Relaxed structures: Mg3Pt3Al2

In Mg3Pt3Al2, one Mg atom in 12 was replaced by In or Pb. All runs used one cell of 32 atoms, in which the atoms and the lattice relaxed.

In substituting for Mg in Mg3Pt3Al2 (P63/mcm), 1 in 12, relaxed in r2SCAN (VASP):
{"group": "Amm2", "cell": {"a": 10.509, "b": 13.229, "c": 7.602}, "sites": [["Al", "8f", 0.1248, 0.166, 0.5], ["Al", "8f", 0.3745, 0.1685, 0.5036], ["In", "2b", 0.5, 0, 0.226], ["Mg", "2a", 0, 0, 0.2478], ["Mg", "4c", 0.2494, 0, 0.7525], ["Mg", "4d", 0, 0.1239, 0.8758], ["Mg", "4e", 0.5, 0.1234, 0.8739], ["Mg", "8f", 0.247, 0.1249, 0.1254], ["Pt", "2a", 0, 0, 0.596], ["Pt", "2b", 0.5, 0, 0.5933], ["Pt", "4c", 0.2515, 0, 0.4034], ["Pt", "4d", 0, 0.2017, 0.2021], ["Pt", "4e", 0.5, 0.2031, 0.2019], ["Pt", "8f", 0.249, 0.2011, 0.8005]]}

In substituting for Mg in Mg3Pt3Al2 (P63/mcm), 1 in 12, relaxed in PBEsol (VASP):
{"group": "Amm2", "cell": {"a": 10.479, "b": 13.211, "c": 7.599}, "sites": [["Al", "8f", 0.1249, 0.166, 0.5], ["Al", "8f", 0.3745, 0.1684, 0.5033], ["In", "2b", 0.5, 0, 0.2263], ["Mg", "2a", 0, 0, 0.2457], ["Mg", "4c", 0.2496, 0, 0.7547], ["Mg", "4d", 0, 0.1229, 0.8769], ["Mg", "4e", 0.5, 0.1224, 0.8749], ["Mg", "8f", 0.2474, 0.1236, 0.1241], ["Pt", "2a", 0, 0, 0.594], ["Pt", "2b", 0.5, 0, 0.5913], ["Pt", "4c", 0.2516, 0, 0.4055], ["Pt", "4d", 0, 0.2027, 0.203], ["Pt", "4e", 0.5, 0.2035, 0.2029], ["Pt", "8f", 0.249, 0.2022, 0.7993]]}

Pb substituting for Mg in Mg3Pt3Al2 (P63/mcm), 1 in 12, relaxed in r2SCAN (VASP):
{"group": "Amm2", "cell": {"a": 10.538, "b": 13.316, "c": 7.589}, "sites": [["Al", "8f", 0.1247, 0.1657, 0.5012], ["Al", "8f", 0.3738, 0.169, 0.5037], ["Mg", "2a", 0, 0, 0.2476], ["Mg", "4c", 0.2497, 0, 0.7549], ["Mg", "4d", 0, 0.1239, 0.8758], ["Mg", "4e", 0.5, 0.1243, 0.8694], ["Mg", "8f", 0.2425, 0.1261, 0.1269], ["Pb", "2b", 0.5, 0, 0.2138], ["Pt", "2a", 0, 0, 0.5957], ["Pt", "2b", 0.5, 0, 0.5903], ["Pt", "4c", 0.2497, 0, 0.4052], ["Pt", "4d", 0, 0.2021, 0.2038], ["Pt", "4e", 0.5, 0.206, 0.2011], ["Pt", "8f", 0.249, 0.2006, 0.8012]]}

Pb substituting for Mg in Mg3Pt3Al2 (P63/mcm), 1 in 12, relaxed in PBEsol (VASP):
{"group": "Amm2", "cell": {"a": 10.509, "b": 13.287, "c": 7.59}, "sites": [["Al", "8f", 0.1247, 0.166, 0.5011], ["Al", "8f", 0.3738, 0.1687, 0.5029], ["Mg", "2a", 0, 0, 0.2459], ["Mg", "4c", 0.2501, 0, 0.7572], ["Mg", "4d", 0, 0.1229, 0.877], ["Mg", "4e", 0.5, 0.1232, 0.871], ["Mg", "8f", 0.2432, 0.1247, 0.1254], ["Pb", "2b", 0.5, 0, 0.2163], ["Pt", "2a", 0, 0, 0.5941], ["Pt", "2b", 0.5, 0, 0.5891], ["Pt", "4c", 0.2493, 0, 0.4076], ["Pt", "4d", 0, 0.203, 0.2045], ["Pt", "4e", 0.5, 0.2068, 0.2017], ["Pt", "8f", 0.249, 0.2018, 0.7998]]}
